Orthorhombic YFe6Ga2Ge4 from first principles

The starting structure is that of YFe6Ge6 (Cmcm), with the Ge on one of its sites replaced by Ga.

VASP relaxed the atoms and the lattice in PBE, with PBE PAW potentials (Fe_pv, Ga_d, Ge_d, Y_sv), a 520 eV cutoff, Gaussian smearing of 0.1 eV and 4×4×5 k-points along the computed cell's own vectors. The spins are collinear and spin–orbit coupling is left out, so no moment has an orbital part. An atom's moment is the part within a sphere round it, so the atoms' moments needn't add up to the cell's. In a test, such moments on V to Ni lay typically 0.2 to 0.4 μB from measured ordered moments. In a test, a search of spin orders like the one below ended with antiparallel spins for three in four known antiferromagnets, and with parallel ones for seven in eight ferromagnets.

Computing times, on virtual CPUs of a shared Intel Xeon server
Method | k-points | Work | Runs | Total CPU time
PBE (VASP) | 4×4×5 | 1 cell of 26 atoms, relaxed | 4 | 14 h
A total includes any relaxation, mostly from another method's geometry, and further runs for band edges, spin states, other properties or references, whose cells and meshes can differ.

The PBE formation energy is against the pure elements, each relaxed by the same method, and has no fitted corrections. In a test on known compounds, such values lay typically 0.05 eV per atom from measured enthalpies, and over 0.18 in one case of ten. It doesn't show whether the crystal is stable against other compounds.

Net spin moment of the 26-atom cell: PBE gives 19.16 μB
Formation energy: PBE gives −0.270 eV/atom
Volume: PBE gives 14.02 Å³ per atom

In PBE the state given has parallel spins, and no gap or one of under 0.1 eV. Its spins started with sizes of 3 μB on Fe. The crystal was first relaxed from a start with parallel spins, and two other patterns of signs were then tried at that geometry. The first state is the one given. The nearest other had antiparallel spins that don't cancel, with a net moment of 16.71 μB for this cell, and lay 29 meV per atom of Fe above it. An order that wasn't tried may lie lower. The relaxation kept the symmetry of the atoms and their starting spins. Any distortions of under 0.02 Å were then averaged out.

The crystal is orthorhombic (Cmcm). Its 26-atom cell in extended XYZ format, in Å:
26
Lattice="4.1048 -8.7459 0 4.1048 8.7459 0 0 0 5.0778" pbc="T T T"
Fe 2.052 -4.373 2.539
Fe 2.052 4.373 2.539
Fe 2.052 -4.373 0
Fe 2.052 4.373 0
Fe 6.185 0 2.539
Fe 6.185 0 0
Fe 2.025 0 2.539
Fe 2.025 0 0
Fe 6.187 2.19 3.808
Fe 6.187 -2.19 1.269
Fe 2.022 -2.19 1.269
Fe 2.022 2.19 3.808
Ga 5.375 2.171 1.269
Ga 5.375 -2.171 3.808
Ga 2.834 -2.171 3.808
Ga 2.834 2.171 1.269
Ge 4.105 -8.014 3.808
Ge 4.105 8.014 1.269
Ge 4.105 0.684 3.808
Ge 4.105 -0.684 1.269
Ge 4.105 -4.973 3.808
Ge 4.105 4.973 1.269
Ge 4.105 3.507 3.808
Ge 4.105 -3.507 1.269
Y 4.105 -6.479 1.269
Y 4.105 6.479 3.808

Spin moments in μB, in the same order of atoms:
PBE: 1.73 1.73 1.73 1.73 1.71 1.71 1.71 1.71 1.72 1.72 1.72 1.72 −0.06 −0.06 −0.06 −0.06 −0.07 −0.07 −0.06 −0.06 −0.07 −0.07 −0.06 −0.06 −0.19 −0.19